Relaxed structures: ScPtGa

Films of ScPtGa with (010) faces were cut to different thicknesses. Each has the bulk's composition, and bare surfaces. The in-plane lattice was held at the bulk's, and all atoms relaxed.

ScPtGa (Pnma), relaxed in r2SCAN:
{"group": "Pnma", "cell": {"a": 6.335, "b": 4.342, "c": 7.52}, "sites": [["Ga", "4c", 0.1888, 0.25, 0.4207], ["Pt", "4c", 0.2334, 0.75, 0.5911], ["Sc", "4c", 0.0094, 0.25, 0.7903]]}

ScPtGa (Pnma), relaxed in PBEsol:
{"group": "Pnma", "cell": {"a": 6.249, "b": 4.33, "c": 7.493}, "sites": [["Ga", "4c", 0.1905, 0.25, 0.4209], ["Pt", "4c", 0.235, 0.75, 0.5908], ["Sc", "4c", 0.0094, 0.25, 0.7893]]}

The (010) surface of ScPtGa (Pnma), 4.3 Å film, relaxed in r2SCAN:
12
Lattice="7.5194 0 0 0 6.3362 0 0 0 15.1652" pbc="T T F"
Ga 7.167 2.223 6.301
Ga 4.112 5.391 6.301
Pt 4.733 1.51 6.569
Pt 6.546 4.678 6.569
Sc 2.41 3.008 6.729
Sc 1.35 6.176 6.729
Sc 6.17 0.16 8.436
Sc 5.109 3.328 8.436
Pt 0.973 1.658 8.597
Pt 2.786 4.826 8.597
Ga 3.407 0.945 8.864
Ga 0.352 4.113 8.864

The (010) surface of ScPtGa (Pnma), 4.3 Å film, relaxed in PBEsol:
12
Lattice="7.4925 0 0 0 6.2494 0 0 0 15.1652" pbc="T T F"
Ga 7.129 2.159 6.296
Ga 4.11 5.284 6.296
Pt 4.688 1.491 6.566
Pt 6.55 4.615 6.566
Sc 2.382 2.961 6.741
Sc 1.364 6.086 6.741
Sc 6.128 0.163 8.424
Sc 5.11 3.288 8.424
Pt 0.942 1.634 8.599
Pt 2.804 4.759 8.599
Ga 3.382 0.966 8.869
Ga 0.364 4.09 8.869

The (010) surface of ScPtGa (Pnma), 6.5 Å film, relaxed in r2SCAN:
18
Lattice="7.5194 0 0 0 6.3362 0 0 0 17.3304" pbc="T T F"
Ga 7.198 2.288 6.338
Ga 4.081 5.456 6.338
Pt 4.805 1.501 6.645
Pt 6.474 4.67 6.645
Sc 2.542 2.956 6.65
Sc 1.218 6.124 6.65
Sc 6.085 0.112 8.665
Ga 3.306 0.894 8.665
Pt 0.896 1.566 8.665
Sc 5.194 3.28 8.665
Ga 0.454 4.062 8.665
Pt 2.864 4.734 8.665
Pt 4.805 1.501 10.685
Sc 2.542 2.956 10.68
Pt 6.474 4.67 10.685
Sc 1.218 6.124 10.68
Ga 7.198 2.288 10.992
Ga 4.081 5.456 10.992

The (010) surface of ScPtGa (Pnma), 6.5 Å film, relaxed in PBEsol:
18
Lattice="7.4925 0 0 0 6.2494 0 0 0 17.3304" pbc="T T F"
Ga 7.144 2.214 6.335
Ga 4.095 5.339 6.335
Pt 4.748 1.487 6.64
Pt 6.491 4.612 6.64
Sc 2.486 2.923 6.661
Sc 1.26 6.048 6.661
Sc 6.046 0.11 8.665
Ga 3.28 0.929 8.665
Pt 0.845 1.553 8.665
Sc 5.192 3.235 8.665
Ga 0.467 4.054 8.665
Pt 2.901 4.678 8.665
Pt 4.748 1.487 10.691
Sc 2.486 2.923 10.669
Pt 6.491 4.612 10.691
Sc 1.26 6.048 10.669
Ga 7.144 2.214 10.996
Ga 4.095 5.339 10.996

The (010) surface of ScPtGa (Pnma), 8.7 Å film, relaxed in r2SCAN:
24
Lattice="7.5194 0 0 0 6.3362 0 0 0 19.4955" pbc="T T F"
Ga 7.184 2.411 6.314
Ga 4.096 5.579 6.314
Pt 4.777 1.649 6.648
Pt 6.502 4.817 6.648
Sc 2.49 3.14 6.664
Sc 1.27 6.308 6.664
Ga 3.229 1.107 8.638
Ga 0.531 4.275 8.638
Sc 6.027 0.172 8.677
Pt 0.766 1.713 8.675
Sc 5.252 3.34 8.677
Pt 2.994 4.881 8.675
Pt 4.525 1.455 10.821
Sc 2.268 2.996 10.819
Pt 6.754 4.624 10.821
Sc 1.492 6.164 10.819
Ga 6.989 2.061 10.857
Ga 4.29 5.229 10.857
Sc 6.25 0.028 12.832
Pt 1.017 1.519 12.848
Sc 5.029 3.197 12.832
Pt 2.743 4.687 12.848
Ga 3.424 0.757 13.181
Ga 0.336 3.925 13.181

The (010) surface of ScPtGa (Pnma), 8.7 Å film, relaxed in PBEsol:
24
Lattice="7.4925 0 0 0 6.2494 0 0 0 19.4955" pbc="T T F"
Ga 7.147 2.34 6.321
Ga 4.092 5.465 6.321
Pt 4.742 1.623 6.649
Pt 6.497 4.748 6.649
Sc 2.458 3.085 6.673
Sc 1.288 6.209 6.673
Ga 3.212 1.108 8.643
Ga 0.535 4.232 8.643
Sc 5.992 0.165 8.676
Pt 0.75 1.678 8.678
Sc 5.246 3.29 8.676
Pt 2.997 4.803 8.678
Pt 4.496 1.447 10.818
Sc 2.246 2.96 10.819
Pt 6.743 4.571 10.818
Sc 1.5 6.085 10.819
Ga 6.958 2.017 10.853
Ga 4.281 5.142 10.853
Sc 6.205 0.04 12.823
Pt 0.996 1.501 12.847
Sc 5.034 3.165 12.823
Pt 2.75 4.626 12.847
Ga 3.401 0.784 13.175
Ga 0.345 3.909 13.175
